Relaxed structures: Ti3B4

Films of Ti3B4 with (010) faces were cut to different thicknesses. Each has the bulk's composition, and bare surfaces. The in-plane lattice was held at the bulk's, and all atoms relaxed.

The (010) surface of Ti3B4 (Immm), 4.8 Å film, relaxed in r2SCAN (VASP):
21
Lattice="13.7335 0 0 0 3.0346 0 0 0 16.2283" pbc="T T F"
Ti 4.343 0 6.486
Ti 9.391 0 6.486
B 0.899 1.517 6.557
Ti 6.867 1.517 6.613
B 12.835 1.517 6.557
B 1.756 0 6.671
B 11.977 0 6.671
Ti 0 0 8.114
B 5.968 0 8.114
B 7.766 0 8.114
Ti 2.579 1.517 8.114
B 5.031 1.517 8.114
B 8.702 1.517 8.114
Ti 11.154 1.517 8.114
B 1.756 0 9.557
B 11.977 0 9.557
Ti 6.867 1.517 9.615
Ti 4.343 0 9.742
Ti 9.391 0 9.742
B 0.899 1.517 9.672
B 12.835 1.517 9.672

The (010) surface of Ti3B4 (Immm), 4.8 Å film, relaxed in PBEsol (VASP):
21
Lattice="13.6537 0 0 0 3.0221 0 0 0 16.2283" pbc="T T F"
Ti 4.311 0 6.509
Ti 9.342 0 6.509
B 0.895 1.511 6.586
Ti 6.827 1.511 6.621
B 12.759 1.511 6.586
B 1.755 0 6.695
B 11.899 0 6.695
Ti 0 0 8.114
B 5.935 0 8.114
B 7.718 0 8.114
Ti 2.582 1.511 8.114
B 5.006 1.511 8.114
B 8.647 1.511 8.114
Ti 11.071 1.511 8.114
B 1.755 0 9.533
B 11.899 0 9.533
B 0.895 1.511 9.642
Ti 6.827 1.511 9.607
B 12.759 1.511 9.642
Ti 4.311 0 9.719
Ti 9.342 0 9.719

The (010) surface of Ti3B4 (Immm), 6.5 Å film, relaxed in r2SCAN (VASP):
28
Lattice="13.7335 0 0 0 3.0346 0 0 0 17.8424" pbc="T T F"
Ti 4.334 0 6.472
Ti 9.399 0 6.472
B 0.877 1.517 6.552
Ti 6.867 1.517 6.565
B 12.857 1.517 6.552
B 1.736 0 6.67
B 11.997 0 6.67
B 5.969 0 8.077
B 7.764 0 8.077
Ti 2.552 1.517 8.075
B 5.046 1.517 8.073
B 8.687 1.517 8.073
Ti 11.181 1.517 8.075
Ti 0 0 8.164
Ti 6.867 1.517 9.679
B 1.821 0 9.77
Ti 4.314 0 9.767
Ti 9.419 0 9.767
B 11.913 0 9.77
B 0.897 1.517 9.766
B 12.836 1.517 9.766
B 5.13 1.517 11.173
B 8.603 1.517 11.173
Ti 0 0 11.277
B 5.99 0 11.29
B 7.744 0 11.29
Ti 2.533 1.517 11.37
Ti 11.201 1.517 11.37

The (010) surface of Ti3B4 (Immm), 6.5 Å film, relaxed in PBEsol (VASP):
28
Lattice="13.6537 0 0 0 3.0221 0 0 0 17.8424" pbc="T T F"
Ti 4.307 0 6.509
Ti 9.347 0 6.509
B 0.875 1.511 6.577
Ti 6.827 1.511 6.602
B 12.779 1.511 6.577
B 1.735 0 6.688
B 11.919 0 6.688
B 5.936 0 8.098
B 7.718 0 8.098
Ti 2.549 1.511 8.08
B 5.015 1.511 8.091
B 8.638 1.511 8.091
Ti 11.105 1.511 8.08
Ti 0 0 8.155
B 0.891 1.511 9.744
Ti 6.827 1.511 9.688
B 12.762 1.511 9.744
B 1.811 0 9.752
Ti 4.278 0 9.763
Ti 9.376 0 9.763
B 11.842 0 9.752
Ti 0 0 11.241
B 5.092 1.511 11.154
B 8.562 1.511 11.154
B 5.952 0 11.265
B 7.701 0 11.265
Ti 2.52 1.511 11.334
Ti 11.134 1.511 11.334

The (010) surface of Ti3B4 (Immm), 8.1 Å film, relaxed in r2SCAN (VASP):
35
Lattice="13.7335 0 0 0 3.0346 0 0 0 19.4566" pbc="T T F"
Ti 4.353 0 6.469
Ti 9.38 0 6.469
B 0.889 1.517 6.549
B 12.844 1.517 6.549
Ti 6.867 1.517 6.568
B 1.748 0 6.658
B 11.985 0 6.658
Ti 0 0 8.119
B 5.977 0 8.087
B 7.756 0 8.087
Ti 2.576 1.517 8.068
B 5.048 1.517 8.08
B 8.685 1.517 8.08
Ti 11.158 1.517 8.068
B 1.808 0 9.728
Ti 4.342 0 9.728
Ti 9.392 0 9.728
B 11.925 0 9.728
B 0.899 1.517 9.728
Ti 6.867 1.517 9.728
B 12.834 1.517 9.728
Ti 0 0 11.338
B 5.977 0 11.37
B 7.756 0 11.37
Ti 2.576 1.517 11.389
B 5.048 1.517 11.376
B 8.685 1.517 11.376
Ti 11.158 1.517 11.389
B 1.748 0 12.799
B 11.985 0 12.799
B 0.889 1.517 12.908
Ti 6.867 1.517 12.889
B 12.844 1.517 12.908
Ti 4.353 0 12.988
Ti 9.38 0 12.988

The (010) surface of Ti3B4 (Immm), 8.1 Å film, relaxed in PBEsol (VASP):
35
Lattice="13.6537 0 0 0 3.0221 0 0 0 19.4566" pbc="T T F"
Ti 4.32 0 6.51
Ti 9.334 0 6.51
B 0.883 1.511 6.591
Ti 6.827 1.511 6.6
B 12.77 1.511 6.591
B 1.745 0 6.694
B 11.909 0 6.694
Ti 0 0 8.136
B 5.943 0 8.107
B 7.71 0 8.107
Ti 2.569 1.511 8.085
B 5.018 1.511 8.098
B 8.636 1.511 8.098
Ti 11.085 1.511 8.085
B 1.806 0 9.728
Ti 4.311 0 9.728
Ti 9.343 0 9.728
B 11.847 0 9.728
B 0.896 1.511 9.728
Ti 6.827 1.511 9.728
B 12.758 1.511 9.728
Ti 0 0 11.32
B 5.943 0 11.349
B 7.71 0 11.349
Ti 2.569 1.511 11.372
B 5.018 1.511 11.358
B 8.636 1.511 11.358
Ti 11.085 1.511 11.372
B 1.745 0 12.763
B 11.909 0 12.763
Ti 4.32 0 12.946
Ti 9.334 0 12.946
B 0.883 1.511 12.866
Ti 6.827 1.511 12.857
B 12.77 1.511 12.866
